Relaxed structures: BiSbSeTe2

Sheets with different numbers of (100) layers were taken from layered BiSbSeTe2, stacked as in the bulk. Indices refer to the conventional cell of the ordered crystal (C2/m). On the hexagonal axes of the simpler crystal in which Sb and Bi aren't told apart, (100) is of the type {0001}. Each sheet stands free in vacuum, and its atoms and in-plane lattice relaxed.

A sheet of BiSbSeTe2 (C2/m), 1 layer, relaxed in PBE+D3(BJ) (VASP):
10
Lattice="7.3133 0 0 0 4.2153 0 0 0 20.1564" pbc="T T F"
Te 2.495 0 6.496
Te 6.047 2.108 6.482
Sb 3.676 2.108 8.227
Bi 0.002 0 8.289
Se 4.842 0 10.053
Se 1.257 2.108 10.104
Sb 2.422 0 11.93
Bi 6.096 2.108 11.868
Te 0.052 0 13.675
Te 3.604 2.108 13.66

A sheet of BiSbSeTe2 (C2/m), 2 layers, relaxed in PBE+D3(BJ) (VASP):
20
Lattice="7.3328 0 0 0 4.226 0 0 0 30.0019" pbc="T T F"
Te 2.499 0 6.475
Te 6.06 2.113 6.461
Sb 3.68 2.113 8.199
Bi 7.332 0 8.26
Se 4.852 0 10.022
Se 1.264 2.113 10.068
Bi 6.116 2.113 11.821
Sb 2.432 0 11.884
Te 0.045 0 13.641
Te 3.626 2.113 13.609
Te 4.852 0 16.361
Te 1.271 2.113 16.393
Sb 2.465 0 18.118
Bi 6.114 2.113 18.18
Se 3.633 2.113 19.934
Se 0.045 0 19.98
Bi 4.898 0 21.742
Sb 1.217 2.113 21.803
Te 2.398 0 23.527
Te 6.17 2.113 23.54
